Relaxed structures: BaF2

In BaF2, one Ba atom in 8 was replaced by K, Sr or La. All runs used one cell of 24 atoms, in which the atoms and the lattice relaxed.

K substituting for Ba in BaF2 (Fm-3m), 1 in 8, spin-polarized, relaxed in r2SCAN (VASP):
{"group": "Fm-3m", "cell": {"a": 12.375}, "sites": [["Ba", "4b", 0, 0, 0.5], ["Ba", "24d", 0, 0.25, 0.25], ["F", "32f", 0.1246, 0.1246, 0.3754], ["F", "32f", 0.1285, 0.1285, 0.1285], ["K", "4a", 0, 0, 0]]}

K substituting for Ba in BaF2 (Fm-3m), 1 in 8, spin-polarized, relaxed in PBE (Quantum ESPRESSO):
{"group": "Fm-3m", "cell": {"a": 12.563}, "sites": [["Ba", "4b", 0, 0, 0.5], ["Ba", "24d", 0, 0.25, 0.25], ["F", "32f", 0.1243, 0.1243, 0.3757], ["F", "32f", 0.1293, 0.1293, 0.1293], ["K", "4a", 0, 0, 0]]}

Sr substituting for Ba in BaF2 (Fm-3m), 1 in 8, relaxed in r2SCAN (VASP):
{"group": "Fm-3m", "cell": {"a": 12.279}, "sites": [["Ba", "4b", 0, 0, 0.5], ["Ba", "24d", 0, 0.25, 0.25], ["F", "32f", 0.121, 0.121, 0.121], ["F", "32f", 0.1254, 0.1254, 0.3746], ["Sr", "4a", 0, 0, 0]]}

Sr substituting for Ba in BaF2 (Fm-3m), 1 in 8, relaxed in PBE (Quantum ESPRESSO):
{"group": "Fm-3m", "cell": {"a": 12.443}, "sites": [["Ba", "4b", 0, 0, 0.5], ["Ba", "24d", 0, 0.25, 0.25], ["F", "32f", 0.121, 0.121, 0.121], ["F", "32f", 0.1255, 0.1255, 0.3745], ["Sr", "4a", 0, 0, 0]]}
